Crystal record: LaNiBC (P41)

The starting structure is that of LaRhC2 (P41), with Rh replaced by Ni, and the C on one of its sites replaced by B.

Method
VASP relaxed the atoms and the lattice in PBE, with PBE PAW potentials (B, C, Ni_pv, La), a 520 eV cutoff, Gaussian smearing of 0.1 eV and 7×7×2 k-points along the computed cell's own vectors. The spins are collinear and spin–orbit coupling is left out, so no moment has an orbital part. An atom's moment is the part within a sphere round it, so the atoms' moments needn't add up to the cell's.

Computing times, on virtual CPUs of a shared Intel Xeon server
Method | k-points | Work | Runs | Total CPU time
PBE (VASP) | 7×7×2 | 1 cell of 16 atoms, relaxed | 5 | 2.8 h
A total includes any relaxation, mostly from another method's geometry, and further runs for band edges, spin states, other properties or references, whose cells and meshes can differ.

The PBE formation energy is against the pure elements, each relaxed by the same method, and has no fitted corrections. In a test on known compounds, such values lay typically 0.05 eV per atom from measured enthalpies, and over 0.18 in one case of ten. It doesn't show whether the crystal is stable against other compounds.

Results
Net spin moment of the 16-atom cell: PBE gives 0.00 μB
Formation energy: PBE gives −0.351 eV/atom
Volume: PBE gives 14.47 Å³ per atom

In PBE the state given has no atom with a moment of 0.1 μB or more, and no gap or one of under 0.1 eV. Its spins started with sizes of 1.5 μB on Ni. The crystal was first relaxed from a start with parallel spins, and two other patterns of signs were then tried at that geometry. Both ended with much the same moments as the first. An order that wasn't tried may lie lower. The relaxation kept the symmetry of the atoms and their starting spins. Any distortions of under 0.02 Å were then averaged out.

Structure
The crystal is tetragonal (P41). Its 16-atom cell in JSON:
{"lattice_angstrom": [[3.947, 0.0, 0.0], [0.0, 3.947, 0.0], [0.0, 0.0, 14.8589]], "species": ["B", "B", "B", "B", "C", "C", "C", "C", "Ni", "Ni", "Ni", "Ni", "La", "La", "La", "La"], "fractional": [[0.8529, 0.3696, 0.5117], [0.6304, 0.8529, 0.7617], [0.3696, 0.1471, 0.2617], [0.1471, 0.6304, 0.0117], [0.6249, 0.3622, 0.5891], [0.6378, 0.6249, 0.8391], [0.3622, 0.3751, 0.3391], [0.3751, 0.6378, 0.0891], [0.6453, 0.6187, 0.9708], [0.3813, 0.6453, 0.2208], [0.6187, 0.3547, 0.7208], [0.3547, 0.3813, 0.4708], [0.8674, 0.8641, 0.3721], [0.1359, 0.8674, 0.6221], [0.8641, 0.1326, 0.1221], [0.1326, 0.1359, 0.8721]]}

Spin moments in μB, in the same order of atoms:
PBE: 0.00 0.00 0.00 0.00 0.00 0.00 0.00 0.00 0.00 0.00 0.00 0.00 0.00 0.00 0.00 0.00